Relaxed structures: YSc2InN4

In YSc2InN4, every In atom was replaced by Al or Ga. Each began in the structure of YSc2InN4, and the atoms and the lattice relaxed within its symmetry.

YSc2GaN4 (C2/m), held on the lattice of YSc2InN4, relaxed in PBEsol (VASP):
{"group": "C2/m", "cell": {"a": 10.851, "b": 3.277, "c": 5.621, "beta": 99.49}, "sites": [["Ga", "2b", 0, 0.5, 0], ["N", "4i", 0.1244, 0, 0.8897], ["N", "4i", 0.1331, 0.5, 0.3734], ["Sc", "4i", 0.2472, 0, 0.2448], ["Y", "2c", 0, 0, 0.5]]}
